Relaxed structures: MgCaO2

Biaxial strain was applied to MgCaO2 in the (0001) plane. Positive strain is tensile. Indices refer to the conventional cell of the ordered crystal (R-3m). The atoms and the rest of the lattice relaxed, so that the only stress is the imposed one.

MgCaO2 (R-3m), relaxed in r2SCAN (our DFT code):
{"group": "R-3m", "cell": {"a": 3.187, "c": 15.669}, "sites": [["Ca", "3b", 0, 0, 0.5], ["Mg", "3a", 0, 0, 0], ["O", "6c", 0, 0, 0.2581]]}

MgCaO2 (R-3m), relaxed in r2SCAN+D3(BJ) (our DFT code):
{"group": "R-3m", "cell": {"a": 3.171, "c": 15.601}, "sites": [["Ca", "3b", 0, 0, 0.5], ["Mg", "3a", 0, 0, 0], ["O", "6c", 0, 0, 0.2582]]}

MgCaO2 (R-3m), -0.8% biaxial strain in the (0001) plane, relaxed in r2SCAN (our DFT code):
{"group": "R-3m", "cell": {"a": 3.161, "c": 15.728}, "sites": [["Ca", "3b", 0, 0, 0.5], ["Mg", "3a", 0, 0, 0], ["O", "6c", 0, 0, 0.2582]]}

MgCaO2 (R-3m), -0.8% biaxial strain in the (0001) plane, relaxed in PBEsol (our DFT code):
{"group": "R-3m", "cell": {"a": 3.158, "c": 15.669}, "sites": [["Ca", "3b", 0, 0, 0.5], ["Mg", "3a", 0, 0, 0], ["O", "6c", 0, 0, 0.2578]]}

MgCaO2 (R-3m), -0.8% biaxial strain in the (0001) plane, relaxed in r2SCAN+D3(BJ) (our DFT code):
{"group": "R-3m", "cell": {"a": 3.146, "c": 15.662}, "sites": [["Ca", "3b", 0, 0, 0.5], ["Mg", "3a", 0, 0, 0], ["O", "6c", 0, 0, 0.2584]]}

MgCaO2 (R-3m), -0.8% biaxial strain in the (0001) plane, relaxed in LDA (SIESTA):
{"group": "R-3m", "cell": {"a": 3.133, "c": 15.541}, "sites": [["Ca", "3b", 0, 0, 0.5], ["Mg", "3a", 0, 0, 0], ["O", "6c", 0, 0, 0.2576]]}

MgCaO2 (R-3m), -1.6% biaxial strain in the (0001) plane, relaxed in r2SCAN (our DFT code):
{"group": "R-3m", "cell": {"a": 3.136, "c": 15.786}, "sites": [["Ca", "3b", 0, 0, 0.5], ["Mg", "3a", 0, 0, 0], ["O", "6c", 0, 0, 0.2584]]}

MgCaO2 (R-3m), -1.6% biaxial strain in the (0001) plane, relaxed in PBEsol (our DFT code):
{"group": "R-3m", "cell": {"a": 3.132, "c": 15.729}, "sites": [["Ca", "3b", 0, 0, 0.5], ["Mg", "3a", 0, 0, 0], ["O", "6c", 0, 0, 0.2579]]}

MgCaO2 (R-3m), -1.6% biaxial strain in the (0001) plane, relaxed in r2SCAN+D3(BJ) (our DFT code):
{"group": "R-3m", "cell": {"a": 3.121, "c": 15.722}, "sites": [["Ca", "3b", 0, 0, 0.5], ["Mg", "3a", 0, 0, 0], ["O", "6c", 0, 0, 0.2585]]}

MgCaO2 (R-3m), -1.6% biaxial strain in the (0001) plane, relaxed in LDA (SIESTA):
{"group": "R-3m", "cell": {"a": 3.107, "c": 15.602}, "sites": [["Ca", "3b", 0, 0, 0.5], ["Mg", "3a", 0, 0, 0], ["O", "6c", 0, 0, 0.2577]]}

MgCaO2 (R-3m), -2.4% biaxial strain in the (0001) plane, relaxed in r2SCAN (our DFT code):
{"group": "R-3m", "cell": {"a": 3.11, "c": 15.844}, "sites": [["Ca", "3b", 0, 0, 0.5], ["Mg", "3a", 0, 0, 0], ["O", "6c", 0, 0, 0.2585]]}

MgCaO2 (R-3m), -2.4% biaxial strain in the (0001) plane, relaxed in PBEsol (our DFT code):
{"group": "R-3m", "cell": {"a": 3.107, "c": 15.79}, "sites": [["Ca", "3b", 0, 0, 0.5], ["Mg", "3a", 0, 0, 0], ["O", "6c", 0, 0, 0.258]]}

MgCaO2 (R-3m), -2.4% biaxial strain in the (0001) plane, relaxed in LDA (Quantum ESPRESSO):
{"group": "R-3m", "cell": {"a": 3.069, "c": 15.62}, "sites": [["Ca", "3b", 0, 0, 0.5], ["Mg", "3a", 0, 0, 0], ["O", "6c", 0, 0, 0.2582]]}

MgCaO2 (R-3m), -2.4% biaxial strain in the (0001) plane, relaxed in r2SCAN+D3(BJ) (our DFT code):
{"group": "R-3m", "cell": {"a": 3.095, "c": 15.781}, "sites": [["Ca", "3b", 0, 0, 0.5], ["Mg", "3a", 0, 0, 0], ["O", "6c", 0, 0, 0.2586]]}

MgCaO2 (R-3m), -2.4% biaxial strain in the (0001) plane, other dimensions held, relaxed in r2SCAN (our DFT code):
{"group": "R-3m", "cell": {"a": 3.11, "c": 15.669}, "sites": [["Ca", "3b", 0, 0, 0.5], ["Mg", "3a", 0, 0, 0], ["O", "6c", 0, 0, 0.2586]]}

MgCaO2 (R-3m), -2.4% biaxial strain in the (0001) plane, other dimensions held, relaxed in PBEsol (our DFT code):
{"group": "R-3m", "cell": {"a": 3.107, "c": 15.608}, "sites": [["Ca", "3b", 0, 0, 0.5], ["Mg", "3a", 0, 0, 0], ["O", "6c", 0, 0, 0.2581]]}

MgCaO2 (R-3m), -2.4% biaxial strain in the (0001) plane, other dimensions held, relaxed in r2SCAN+D3(BJ) (our DFT code):
{"group": "R-3m", "cell": {"a": 3.095, "c": 15.602}, "sites": [["Ca", "3b", 0, 0, 0.5], ["Mg", "3a", 0, 0, 0], ["O", "6c", 0, 0, 0.2587]]}

MgCaO2 (R-3m), -2.4% biaxial strain in the (0001) plane, other dimensions held, relaxed in LDA (SIESTA):
{"group": "R-3m", "cell": {"a": 3.082, "c": 15.479}, "sites": [["Ca", "3b", 0, 0, 0.5], ["Mg", "3a", 0, 0, 0], ["O", "6c", 0, 0, 0.258]]}
